Crystal record: Zr2RuN3 (P-3m1)

This crystal was built from Zr2NbN3 (P-3m1; itself made from ZrN by substitution) by replacing Nb by Ru.

PBE: plane-wave DFT (VASP), gave the structure
PET-OMat-S: machine-learned potential, relaxed for itself

Computing times, on virtual CPUs of a shared server
Method | k-points | One run
PBE (VASP) | 14×14×5 | 2.8 min on 2 CPUs
MS2 (VASP) | 14×14×5 | 15 min on 2 CPUs
PET-OMat-S | n/a | under 1 s on 1 CPU
One run is the wall time to compute the 6-atom cell from scratch, at fixed geometry with those k-points, plus any analysis of its bands, orbitals and charges, which differs between methods.

The density of states is a broadened average over interpolated bands, and can be 20% or more from the value at the Fermi level itself.

Property | PBE | PET-OMat-S
Formation energy (eV/atom) | −1.037 | −1.095
Volume per atom (Å³) | 11.22 | 11.19
Bulk modulus (GPa) | n/a | 262
Density of states at E_F (states/eV per atom) | 0.35 | n/a

It has no band gap in PBE, and the states at the Fermi level are mainly Zr d and Ru d. Local-orbital WC in the program SIESTA disagrees on the formation energy, giving −1.419 eV/atom.

At 0 K, PET-OMat-S finds no imaginary vibration in a supercell of 24 atoms.

The crystal is trigonal, P-3m1 (No. 164), with a = 3.292 Å, c = 7.175 Å. Its sites are N 2d (2/3, 1/3, 0.359), 1a (0, 0, 0); Zr 2d (1/3, 2/3, 0.186); Ru 1b (0, 0, 1/2).